Relaxed structures: Hf2TaS5Te

One point defect at a time was put into Hf2TaS5Te: S vacancy (site 4 of 5); Hf-on-Ta antisite; Hf interstitial. The perfect cell has 36 atoms. Its lattice was held, and the atoms relaxed.

A neutral S vacancy (site 4 of 5) in Hf2TaS5Te (P3m1), 36-atom cell, relaxed in r2SCAN+D3(BJ):
{"group": "P3m1", "cell": {"a": 7.163, "c": 18.213}, "sites": [["Hf", "1b", "1/3", "2/3", 0.352], ["Hf", "1b", "1/3", "2/3", 0.6694], ["Hf", "3d", 0.3316, 0.1658, 0.6711], ["Hf", "3d", 0.3333, 0.1666, 0.3509], ["S", "1a", 0, 0, 0.9116], ["S", "1c", "2/3", "1/3", 0.0679], ["S", "1c", "2/3", "1/3", 0.4272], ["S", "1c", "2/3", "1/3", 0.75], ["S", "3d", 0, 0.5, 0.9116], ["S", "3d", 0.166, 0.3319, 0.4279], ["S", "3d", 0.1667, 0.3334, 0.0679], ["S", "3d", 0.1677, 0.3353, 0.7491], ["S", "3d", 0.5013, 0.0026, 0.5896], ["Ta", "1b", "1/3", "2/3", 0.9896], ["Ta", "3d", 0.3333, 0.1666, 0.9896], ["Te", "1a", 0, 0, 0.2422], ["Te", "3d", 0.0008, 0.5004, 0.2426]]}

A neutral S vacancy (site 4 of 5) in Hf2TaS5Te (P3m1), 36-atom cell, relaxed in rVV10:
{"group": "P3m1", "cell": {"a": 7.253, "c": 18.193}, "sites": [["Hf", "1b", "1/3", "2/3", 0.353], ["Hf", "1b", "1/3", "2/3", 0.6684], ["Hf", "3d", 0.3333, 0.1666, 0.3518], ["Hf", "3d", 0.3342, 0.1671, 0.6716], ["S", "1a", 0, 0, 0.9099], ["S", "1c", "2/3", "1/3", 0.0685], ["S", "1c", "2/3", "1/3", 0.4289], ["S", "1c", "2/3", "1/3", 0.751], ["S", "3d", 0.1659, 0.3317, 0.4296], ["S", "3d", 0.1667, 0.3335, 0.0686], ["S", "3d", 0.1669, 0.3338, 0.7501], ["S", "3d", 0.5, 0, 0.9098], ["S", "3d", 0.5013, 0.0025, 0.5886], ["Ta", "1b", "1/3", "2/3", 0.9888], ["Ta", "3d", 0.3328, 0.1664, 0.9891], ["Te", "1a", 0, 0, 0.2409], ["Te", "3d", 0.0008, 0.5004, 0.2413]]}

A neutral Hf-on-Ta antisite in Hf2TaS5Te (P3m1), 36-atom cell, relaxed in r2SCAN+D3(BJ):
{"group": "P3m1", "cell": {"a": 7.163, "c": 18.213}, "sites": [["Hf", "1a", 0, 0, 0.3508], ["Hf", "1a", 0, 0, 0.6701], ["Hf", "1a", 0, 0, 0.9897], ["Hf", "3d", 0.5, 0, 0.6699], ["Hf", "3d", 0.5, 0, 0.3509], ["S", "1b", "1/3", "2/3", 0.0686], ["S", "1b", "1/3", "2/3", 0.4272], ["S", "1b", "1/3", "2/3", 0.7498], ["S", "1c", "2/3", "1/3", 0.5898], ["S", "1c", "2/3", "1/3", 0.9117], ["S", "3d", 0.1666, 0.3332, 0.5898], ["S", "3d", 0.1703, 0.3406, 0.9111], ["S", "3d", 0.3332, 0.1666, 0.4271], ["S", "3d", 0.3335, 0.1667, 0.7499], ["S", "3d", 0.3403, 0.1701, 0.0691], ["Ta", "3d", 0.5001, 0.0001, 0.9899], ["Te", "1c", "2/3", "1/3", 0.2423], ["Te", "3d", 0.1667, 0.3335, 0.2422]]}

A neutral Hf-on-Ta antisite in Hf2TaS5Te (P3m1), 36-atom cell, relaxed in rVV10:
{"group": "P3m1", "cell": {"a": 7.253, "c": 18.193}, "sites": [["Hf", "1b", "1/3", "2/3", 0.3515], ["Hf", "1b", "1/3", "2/3", 0.6702], ["Hf", "1b", "1/3", "2/3", 0.9894], ["Hf", "3d", 0.3333, 0.1667, 0.3516], ["Hf", "3d", 0.3333, 0.1667, 0.67], ["S", "1a", 0, 0, 0.5888], ["S", "1a", 0, 0, 0.9102], ["S", "1c", "2/3", "1/3", 0.0694], ["S", "1c", "2/3", "1/3", 0.4287], ["S", "1c", "2/3", "1/3", 0.7508], ["S", "3d", 0.0002, 0.5001, 0.5889], ["S", "3d", 0.1632, 0.3264, 0.0699], ["S", "3d", 0.1666, 0.3331, 0.751], ["S", "3d", 0.1667, 0.3334, 0.4287], ["S", "3d", 0.5036, 0.0073, 0.9097], ["Ta", "3d", 0.3332, 0.1666, 0.9896], ["Te", "1a", 0, 0, 0.2409], ["Te", "3d", 0.5001, 0.0001, 0.2407]]}

A neutral Hf interstitial in Hf2TaS5Te (P3m1), 36-atom cell, relaxed in r2SCAN+D3(BJ):
37
Lattice="3.5817 -6.2037 0 -7.1634 0 0 0 0 -18.2125" pbc="T T T"
Ta -5.065 -3.22 -18.017
Ta -2.116 -3.22 -18.017
Ta -3.59 -5.8 -17.929
Ta -3.59 -0.11 -17.885
S -0.009 -4.131 -16.825
S -5.397 -1.027 -16.661
S -1.784 -1.027 -16.661
S -3.59 -4.012 -16.292
S -1.792 -5.175 -13.665
S 1.775 -5.175 -13.665
S -3.59 -2.06 -13.655
S -0.009 -2.074 -13.677
Hf -1.8 -3.105 -12.217
Hf 1.783 -3.105 -12.217
Hf -3.59 -0.001 -12.199
Hf -0.009 -0.004 -12.224
S -3.59 -4.142 -10.758
S -0.009 -4.134 -10.75
S -5.387 -1.04 -10.752
S -1.793 -1.04 -10.752
S -1.813 -5.236 -7.853
S 1.796 -5.236 -7.853
S -0.009 -2.103 -7.855
S -3.59 -2.12 -7.805
Hf -1.767 -3.177 -6.464
Hf 1.75 -3.177 -6.464
Hf -3.59 -0.016 -6.456
Hf -0.009 -0.05 -6.418
Te -0.009 -4.188 -4.479
Te -3.59 -4.139 -4.482
Te -5.327 -1.125 -4.485
Te -1.854 -1.125 -4.485
Hf -0.009 -0.115 -2.521
S -1.754 -5.15 -1.313
S 1.736 -5.15 -1.313
S -3.59 -1.999 -1.344
S -0.009 -2.033 -1.045

A neutral Hf interstitial in Hf2TaS5Te (P3m1), 36-atom cell, relaxed in rVV10:
37
Lattice="3.6263 -6.281 0 -7.2527 0 0 0 0 -18.1929" pbc="T T T"
Ta -5.131 -3.252 -17.966
Ta -2.139 -3.252 -17.966
Ta -3.635 -5.876 -17.868
Ta -3.635 -0.126 -17.831
S -0.009 -4.186 -16.761
S -5.469 -1.042 -16.587
S -1.801 -1.042 -16.587
S -3.635 -4.062 -16.218
S -1.812 -5.239 -13.668
S 1.795 -5.239 -13.668
S -3.635 -2.081 -13.655
S -0.009 -2.099 -13.682
Hf -0.009 -6.28 -12.182
Hf -1.822 -3.142 -12.205
Hf 1.805 -3.142 -12.205
Hf -0.009 -0.003 -12.214
S -3.635 -4.192 -10.731
S -0.009 -4.183 -10.721
S -5.456 -1.052 -10.724
S -1.814 -1.052 -10.724
S -1.839 -5.302 -7.901
S 1.821 -5.302 -7.901
S -0.009 -2.125 -7.901
S -3.635 -2.145 -7.848
Hf -1.785 -3.218 -6.501
Hf 1.768 -3.218 -6.501
Hf -3.635 -0.009 -6.493
Hf -0.009 -0.049 -6.442
Te -3.635 -4.184 -4.48
Te -0.009 -4.239 -4.472
Te -5.386 -1.143 -4.484
Te -1.885 -1.143 -4.484
Hf -0.009 -0.12 -2.518
S -1.775 -5.213 -1.298
S 1.758 -5.213 -1.298
S -3.635 -2.027 -1.342
S -0.009 -2.068 -1.033
